Relaxed structures: Sc5Si3

In Sc5Si3, one Sc atom in 20 (15-fold site) was replaced by Cd, Sn or Sb. All runs used one cell of 32 atoms, in which the atoms and the lattice relaxed.

Cd substituting for Sc (15-fold site) in Sc5Si3 (P63/mcm), 1 in 20, relaxed in r2SCAN:
32
Lattice="7.8736 0 0 -3.9368 6.8096 0 0 0 11.713" pbc="T T T"
Sc 3.914 2.202 0.004
Sc -0.023 4.608 0.004
Cd 1.746 0 1.463
Si 4.851 0 1.463
Sc -0.93 1.672 1.464
Si 1.539 2.75 1.465
Si 5.475 4.06 1.465
Sc 3.007 5.138 1.464
Sc 3.914 2.2 2.924
Sc -0.023 4.61 2.924
Sc 5.951 0 4.414
Sc 0.962 1.649 4.381
Si -1.544 2.686 4.369
Si 2.393 4.124 4.369
Sc -2.974 5.161 4.381
Si 3.136 0 4.55
Sc 3.946 2.31 5.862
Sc 0.01 4.5 5.862
Sc 1.918 0 7.321
Si 4.753 0 7.319
Sc 6.918 1.645 7.321
Si 1.562 2.684 7.321
Si -2.375 4.126 7.321
Sc 2.982 5.164 7.321
Sc 3.947 2.308 8.779
Sc 0.01 4.502 8.779
Si 3.136 0 10.094
Sc 5.951 0 10.228
Sc 0.962 1.649 10.26
Si -1.544 2.686 10.271
Si 2.393 4.124 10.271
Sc -2.975 5.161 10.26

Cd substituting for Sc (15-fold site) in Sc5Si3 (P63/mcm), 1 in 20, relaxed in PBEsol:
32
Lattice="7.8121 0 0 -3.9061 6.7565 0 0 0 11.5329" pbc="T T T"
Sc 3.881 2.179 0.003
Sc -0.026 4.577 0.003
Cd 1.784 0 1.44
Si 4.816 0 1.44
Sc -0.917 1.659 1.442
Si 1.53 2.74 1.443
Si 5.436 4.016 1.443
Sc 2.989 5.098 1.442
Sc 3.88 2.176 2.88
Sc -0.026 4.581 2.88
Sc 5.904 0 4.347
Sc 0.953 1.635 4.314
Si -1.538 2.672 4.293
Si 2.368 4.085 4.293
Sc -2.953 5.121 4.314
Si 3.12 0 4.493
Sc 3.914 2.302 5.77
Sc 0.008 4.455 5.77
Sc 1.887 0 7.208
Si 4.694 0 7.206
Sc 6.861 1.63 7.208
Si 1.553 2.667 7.209
Si -2.354 4.089 7.209
Sc 2.955 5.126 7.208
Sc 3.914 2.298 8.646
Sc 0.008 4.458 8.646
Si 3.12 0 9.927
Sc 5.904 0 10.07
Sc 0.953 1.635 10.102
Si -1.538 2.672 10.121
Si 2.368 4.085 10.121
Sc -2.953 5.121 10.102

Sn substituting for Sc (15-fold site) in Sc5Si3 (P63/mcm), 1 in 20, relaxed in r2SCAN:
32
Lattice="7.8859 0 -0.0002 -3.9429 6.8209 0.0001 -0.0003 0 11.658" pbc="T T T"
Sc 3.918 2.182 0.003
Sc -0.025 4.639 0.003
Sn 1.642 0 1.458
Si 4.918 0 1.456
Sc -0.926 1.688 1.457
Si 1.552 2.791 1.458
Si 5.495 4.03 1.458
Sc 3.017 5.133 1.457
Sc 3.918 2.178 2.911
Sc -0.025 4.642 2.911
Si -1.541 2.682 4.335
Si 2.402 4.139 4.335
Sc 5.956 0 4.38
Sc 0.976 1.658 4.361
Sc -2.967 5.162 4.361
Si 3.149 0 4.583
Sc 3.953 2.33 5.834
Sc 0.01 4.491 5.834
Sc 1.912 0 7.286
Si 4.742 0 7.283
Sc 6.919 1.652 7.286
Si 1.559 2.683 7.287
Si -2.384 4.138 7.287
Sc 2.976 5.168 7.286
Sc 3.953 2.327 8.738
Sc 0.01 4.494 8.738
Si 3.148 0 9.993
Sc 5.955 0 10.192
Sc 0.976 1.659 10.211
Si -1.541 2.682 10.235
Si 2.402 4.139 10.235
Sc -2.967 5.162 10.211

Sn substituting for Sc (15-fold site) in Sc5Si3 (P63/mcm), 1 in 20, relaxed in PBEsol:
32
Lattice="7.8201 0 -0.0003 -3.9101 6.7705 0.0001 -0.0004 0 11.481" pbc="T T T"
Sc 3.883 2.165 0.002
Sc -0.027 4.606 0.002
Sn 1.683 0 1.436
Si 4.872 0 1.431
Sc -0.902 1.665 1.435
Si 1.546 2.794 1.438
Si 5.456 3.977 1.438
Sc 3.008 5.106 1.435
Sc 3.882 2.156 2.868
Sc -0.028 4.614 2.868
Sc 5.911 0 4.312
Sc 0.963 1.64 4.294
Si -1.537 2.671 4.257
Si 2.373 4.099 4.257
Sc -2.947 5.13 4.294
Si 3.133 0 4.529
Sc 3.918 2.326 5.742
Sc 0.008 4.445 5.742
Sc 1.875 0 7.176
Si 4.677 0 7.168
Sc 6.857 1.637 7.176
Si 1.548 2.667 7.178
Si -2.362 4.104 7.178
Sc 2.947 5.134 7.176
Sc 3.918 2.318 8.608
Sc 0.008 4.452 8.608
Si 3.13 0 9.831
Sc 5.909 0 10.04
Sc 0.962 1.641 10.057
Si -1.537 2.671 10.089
Si 2.373 4.099 10.089
Sc -2.948 5.13 10.057

Sb substituting for Sc (15-fold site) in Sc5Si3 (P63/mcm), 1 in 20, relaxed in r2SCAN:
32
Lattice="7.9082 0 -0.0026 -3.9541 6.8264 0.0013 -0.0038 0 11.6583" pbc="T T T"
Sc 3.926 2.151 0.005
Sc -0.028 4.675 0.006
Si 5.006 0 1.442
Sb 1.57 0 1.473
Sc -0.923 1.72 1.458
Si 1.543 2.824 1.467
Si 5.497 4.002 1.465
Sc 3.031 5.106 1.457
Sc 3.921 2.123 2.906
Sc -0.033 4.703 2.907
Si -1.543 2.685 4.311
Si 2.411 4.142 4.309
Sc 5.959 0 4.378
Sc 0.985 1.669 4.369
Sc -2.969 5.158 4.37
Si 3.167 0 4.646
Sc 3.966 2.354 5.832
Sc 0.012 4.473 5.833
Sc 1.92 0 7.288
Si 4.749 0 7.26
Sc 6.932 1.655 7.285
Si 1.56 2.679 7.291
Si -2.394 4.148 7.292
Sc 2.978 5.171 7.286
Sc 3.967 2.333 8.734
Sc 0.013 4.494 8.735
Si 3.157 0 9.954
Sc 5.951 0 10.194
Sc 0.983 1.669 10.204
Si -1.543 2.683 10.246
Si 2.411 4.144 10.245
Sc -2.971 5.157 10.206

Sb substituting for Sc (15-fold site) in Sc5Si3 (P63/mcm), 1 in 20, relaxed in PBEsol:
32
Lattice="7.8371 0 -0.0015 -3.9185 6.7755 0.0007 -0.0022 0 11.4726" pbc="T T T"
Sc 3.883 2.126 0.005
Sc -0.035 4.65 0.006
Sb 1.637 0 1.44
Si 4.96 0 1.423
Sc -0.887 1.688 1.434
Si 1.543 2.83 1.442
Si 5.462 3.945 1.441
Sc 3.031 5.087 1.434
Sc 3.88 2.105 2.861
Sc -0.038 4.67 2.862
Si -1.54 2.675 4.227
Si 2.378 4.1 4.226
Sc 5.913 0 4.298
Sc 0.969 1.648 4.298
Sc -2.949 5.127 4.299
Si 3.149 0 4.586
Sc 3.927 2.348 5.736
Sc 0.009 4.428 5.737
Sc 1.873 0 7.172
Si 4.671 0 7.154
Sc 6.862 1.64 7.17
Si 1.548 2.662 7.174
Si -2.371 4.113 7.174
Sc 2.943 5.136 7.17
Sc 3.928 2.334 8.601
Sc 0.009 4.442 8.601
Si 3.143 0 9.774
Sc 5.908 0 10.042
Sc 0.968 1.649 10.043
Sc -2.95 5.127 10.044
Si -1.54 2.674 10.103
Si 2.378 4.102 10.102
